Relaxed structures: Ni2SiO4

In Ni2SiO4, the spins of the Ni atoms were started parallel, alternating in sign from one plane of Ni to the next, or absent. The atoms, the lattice and the sizes of the moments relaxed in each state.

Ni2SiO4 (Fd-3m), spins ferromagnetic, relaxed in PBE (VASP):
{"group": "Fd-3m", "origin": 2, "cell": {"a": 8.124}, "sites": [["Ni", "16c", 0, 0, 0], ["O", "32e", 0.0061, 0.0061, 0.7439], ["Si", "8b", 0.125, 0.125, 0.625]]}

Ni2SiO4 (started in Fd-3m), spins alternating (001) planes, relaxed in PBE (VASP):
{"group": "I4_1/amd", "origin": 2, "cell": {"a": 5.744, "c": 8.127}, "sites": [["Ni", "8d", 0, 0, 0.5], ["O", "16h", 0, 0.0122, 0.7561], ["Si", "4a", 0, 0.25, 0.875]]}

Ni2SiO4 (Fd-3m), no spin, relaxed in PBE (VASP):
{"group": "Fd-3m", "origin": 2, "cell": {"a": 8.1}, "sites": [["Ni", "16c", 0, 0, 0], ["O", "32e", 0.0057, 0.0057, 0.7443], ["Si", "8b", 0.125, 0.125, 0.625]]}
